Monoclinic Zn3CdO2S2 from first principles

This crystal was built from Cd2OS (I-42d) by replacing 75% of the Cd by Zn in an ordered pattern.

Method
HSE06: hybrid DFT, gave the structure
r2SCAN: meta-GGA DFT, relaxed for itself
MACE-MPA-0+D3(BJ): machine-learned potential, relaxed for itself

Computing times, on virtual CPUs of a shared AMD EPYC server
Method | k-points | One run
HSE06 | 5×5×5 | 1.6 min on 2 CPUs
r2SCAN | 7×7×7 | 2.1 min on 1 CPU
r2SCAN+D3(BJ) | 7×7×7 | 61 s on 1 CPU
DSH | 4×4×4 | 1.9 min on 1 CPU
MACE-MPA-0+D3(BJ) | n/a | under 1 s on 1 CPU
One run is the wall time to compute the 8-atom cell from scratch, at fixed geometry with those k-points, plus any analysis of its bands, orbitals and charges, which differs between methods. One run of DSH leaves out the run for its permittivity. Semilocal runs correct the energies, forces and stresses of HSE06 for a coarse k-mesh, and a single run's time leaves them out.

The formation energy's elemental references include the S8 molecule.

Properties
Property | HSE06 | r2SCAN | MACE-MPA-0+D3(BJ)
Band gap (eV) | 2.12 | 1.38 | n/a
Formation energy (eV/atom) | −1.102 | −1.176 | −1.102
Volume per atom (Å³) | 16.53 | 16.32 | 16.36
Bulk modulus (GPa) | n/a | n/a | 91
Harmonic-mean electron mass (m_e) | n/a | 0.163 | n/a
Harmonic-mean hole mass (m_e) | n/a | 0.49 | n/a

In HSE06 the gap is direct. The hybrid DSH in a DFT program disagrees on the band gap, giving 2.69 eV.

Stability
At 0 K, HSE06 finds no imaginary vibration at the zone centre. Its HSE06 energy of mixing from Cd2OS and Zn2OS in the I-42d structure is +5 meV/atom.

Structure
{"space_group": "C2 (No. 5)", "abc_angstrom": [11.153, 5.087, 5.164], "angles": [90, 115.49, 90], "sites": [["O", "4c", 0.1338, 0.1373, 0.4026], ["S", "4c", 0.3692, 0.104, 0.1318], ["Zn", "4c", 0.2503, 0.3801, 0.306], ["Zn", "2b", 0, 0.3231, 0.5], ["Cd", "2a", 0, 0.9342, 0]]}

Zn has 2 O at 1.99 to 2.00 and 2 S at 2.32 to 2.36 Å; Cd has 2 O at 2.22 and 2 S at 2.50 Å.